Relaxed structures: PtNi2Ga

In PtNi2Ga, every Pt atom was replaced by Co, Pd or Ag. Each began in the structure of PtNi2Ga, and the atoms and the lattice relaxed within its symmetry.

PtNi2Ga (P4/mmm), spin-polarized, relaxed in r2SCAN (our DFT code):
{"group": "P4/mmm", "cell": {"a": 3.661, "c": 3.728}, "sites": [["Ga", "1c", 0.5, 0.5, 0], ["Ni", "2e", 0, 0.5, 0.5], ["Pt", "1a", 0, 0, 0]]}

PtNi2Ga (P4/mmm), spin-polarized, relaxed in PBEsol (our DFT code):
{"group": "P4/mmm", "cell": {"a": 3.664, "c": 3.671}, "sites": [["Ga", "1c", 0.5, 0.5, 0], ["Ni", "2e", 0, 0.5, 0.5], ["Pt", "1a", 0, 0, 0]]}

PtNi2Ga (P4/mmm), spin-polarized, relaxed in LDA (VASP):
{"group": "P4/mmm", "cell": {"a": 3.64, "c": 3.628}, "sites": [["Ga", "1c", 0.5, 0.5, 0], ["Ni", "2e", 0, 0.5, 0.5], ["Pt", "1a", 0, 0, 0]]}

PtNi2Ga (P4/mmm), spin-polarized, relaxed in mBEEF (VASP):
{"group": "P4/mmm", "cell": {"a": 3.629, "c": 3.717}, "sites": [["Ga", "1c", 0.5, 0.5, 0], ["Ni", "2e", 0, 0.5, 0.5], ["Pt", "1a", 0, 0, 0]]}

PtNi2Ga (P4/mmm), spin-polarized, relaxed in HSEsol (our DFT code):
{"group": "P4/mmm", "cell": {"a": 3.625, "c": 3.739}, "sites": [["Ga", "1c", 0.5, 0.5, 0], ["Ni", "2e", 0, 0.5, 0.5], ["Pt", "1a", 0, 0, 0]]}

PtNi2Ga (P4/mmm), spin-polarized, relaxed in HSE06 (our DFT code):
{"group": "P4/mmm", "cell": {"a": 3.625, "c": 3.948}, "sites": [["Ga", "1c", 0.5, 0.5, 0], ["Ni", "2e", 0, 0.5, 0.5], ["Pt", "1a", 0, 0, 0]]}

PtNi2Ga (P4/mmm), spin-polarized, relaxed in optB88-vdW (SIESTA):
{"group": "P4/mmm", "cell": {"a": 3.734, "c": 3.74}, "sites": [["Ga", "1c", 0.5, 0.5, 0], ["Ni", "2e", 0, 0.5, 0.5], ["Pt", "1a", 0, 0, 0]]}

CoNi2Ga (P4/mmm), spin-polarized, relaxed in mBEEF (VASP):
{"group": "P4/mmm", "cell": {"a": 3.6, "c": 3.472}, "sites": [["Co", "1a", 0, 0, 0], ["Ga", "1c", 0.5, 0.5, 0], ["Ni", "2e", 0, 0.5, 0.5]]}

CoNi2Ga (P4/mmm), spin-polarized, relaxed in HSEsol (our DFT code):
{"group": "P4/mmm", "cell": {"a": 3.639, "c": 3.403}, "sites": [["Co", "1a", 0, 0, 0], ["Ga", "1c", 0.5, 0.5, 0], ["Ni", "2e", 0, 0.5, 0.5]]}

PdNi2Ga (P4/mmm), spin-polarized, relaxed in PBEsol (our DFT code):
{"group": "P4/mmm", "cell": {"a": 3.636, "c": 3.687}, "sites": [["Ga", "1c", 0.5, 0.5, 0], ["Ni", "2e", 0, 0.5, 0.5], ["Pd", "1a", 0, 0, 0]]}

PdNi2Ga (P4/mmm), spin-polarized, relaxed in LDA (VASP):
{"group": "P4/mmm", "cell": {"a": 3.609, "c": 3.636}, "sites": [["Ga", "1c", 0.5, 0.5, 0], ["Ni", "2e", 0, 0.5, 0.5], ["Pd", "1a", 0, 0, 0]]}

PdNi2Ga (P4/mmm), spin-polarized, relaxed in mBEEF (VASP):
{"group": "P4/mmm", "cell": {"a": 3.619, "c": 3.723}, "sites": [["Ga", "1c", 0.5, 0.5, 0], ["Ni", "2e", 0, 0.5, 0.5], ["Pd", "1a", 0, 0, 0]]}

PdNi2Ga (P4/mmm), spin-polarized, relaxed in HSEsol (our DFT code):
{"group": "P4/mmm", "cell": {"a": 3.573, "c": 3.896}, "sites": [["Ga", "1c", 0.5, 0.5, 0], ["Ni", "2e", 0, 0.5, 0.5], ["Pd", "1a", 0, 0, 0]]}

PdNi2Ga (P4/mmm), spin-polarized, relaxed in HSE06 (our DFT code) (doubtful: it relaxed to a cell whose proportions differ from the given one's by over 8%):
{"group": "P4/mmm", "cell": {"a": 3.599, "c": 3.994}, "sites": [["Ga", "1c", 0.5, 0.5, 0], ["Ni", "2e", 0, 0.5, 0.5], ["Pd", "1a", 0, 0, 0]]}

AgNi2Ga (P4/mmm), relaxed in PBEsol (our DFT code):
{"group": "P4/mmm", "cell": {"a": 3.811, "c": 3.479}, "sites": [["Ag", "1a", 0, 0, 0], ["Ga", "1c", 0.5, 0.5, 0], ["Ni", "2e", 0, 0.5, 0.5]]}

AgNi2Ga (P4/mmm), relaxed in LDA (VASP):
{"group": "P4/mmm", "cell": {"a": 3.774, "c": 3.436}, "sites": [["Ag", "1a", 0, 0, 0], ["Ga", "1c", 0.5, 0.5, 0], ["Ni", "2e", 0, 0.5, 0.5]]}

AgNi2Ga (P4/mmm), relaxed in mBEEF (VASP):
{"group": "P4/mmm", "cell": {"a": 3.799, "c": 3.52}, "sites": [["Ag", "1a", 0, 0, 0], ["Ga", "1c", 0.5, 0.5, 0], ["Ni", "2e", 0, 0.5, 0.5]]}

AgNi2Ga (P4/mmm), relaxed in HSEsol (our DFT code):
{"group": "P4/mmm", "cell": {"a": 3.818, "c": 3.422}, "sites": [["Ag", "1a", 0, 0, 0], ["Ga", "1c", 0.5, 0.5, 0], ["Ni", "2e", 0, 0.5, 0.5]]}

AgNi2Ga (P4/mmm), relaxed in HSE06 (our DFT code):
{"group": "P4/mmm", "cell": {"a": 3.868, "c": 3.452}, "sites": [["Ag", "1a", 0, 0, 0], ["Ga", "1c", 0.5, 0.5, 0], ["Ni", "2e", 0, 0.5, 0.5]]}

AgNi2Ga (P4/mmm), relaxed in optB88-vdW (SIESTA):
{"group": "P4/mmm", "cell": {"a": 3.935, "c": 3.463}, "sites": [["Ag", "1a", 0, 0, 0], ["Ga", "1c", 0.5, 0.5, 0], ["Ni", "2e", 0, 0.5, 0.5]]}

CoNi2Ga (P4/mmm), held on the lattice of PtNi2Ga, spin-polarized, relaxed in r2SCAN (our DFT code):
{"group": "P4/mmm", "cell": {"a": 3.661, "c": 3.728}, "sites": [["Co", "1a", 0, 0, 0], ["Ga", "1c", 0.5, 0.5, 0], ["Ni", "2e", 0, 0.5, 0.5]]}

CoNi2Ga (P4/mmm), held on the lattice of PtNi2Ga, spin-polarized, relaxed in PBEsol (our DFT code):
{"group": "P4/mmm", "cell": {"a": 3.664, "c": 3.671}, "sites": [["Co", "1a", 0, 0, 0], ["Ga", "1c", 0.5, 0.5, 0], ["Ni", "2e", 0, 0.5, 0.5]]}

CoNi2Ga (P4/mmm), held on the lattice of PtNi2Ga, spin-polarized, relaxed in LDA (VASP):
{"group": "P4/mmm", "cell": {"a": 3.64, "c": 3.628}, "sites": [["Co", "1a", 0, 0, 0], ["Ga", "1c", 0.5, 0.5, 0], ["Ni", "2e", 0, 0.5, 0.5]]}

CoNi2Ga (P4/mmm), held on the lattice of PtNi2Ga, spin-polarized, relaxed in mBEEF (VASP):
{"group": "P4/mmm", "cell": {"a": 3.629, "c": 3.717}, "sites": [["Co", "1a", 0, 0, 0], ["Ga", "1c", 0.5, 0.5, 0], ["Ni", "2e", 0, 0.5, 0.5]]}

CoNi2Ga (P4/mmm), held on the lattice of PtNi2Ga, spin-polarized, relaxed in HSEsol (our DFT code):
{"group": "P4/mmm", "cell": {"a": 3.625, "c": 3.739}, "sites": [["Co", "1a", 0, 0, 0], ["Ga", "1c", 0.5, 0.5, 0], ["Ni", "2e", 0, 0.5, 0.5]]}

CoNi2Ga (P4/mmm), held on the lattice of PtNi2Ga, spin-polarized, relaxed in HSE06 (our DFT code):
{"group": "P4/mmm", "cell": {"a": 3.625, "c": 3.948}, "sites": [["Co", "1a", 0, 0, 0], ["Ga", "1c", 0.5, 0.5, 0], ["Ni", "2e", 0, 0.5, 0.5]]}
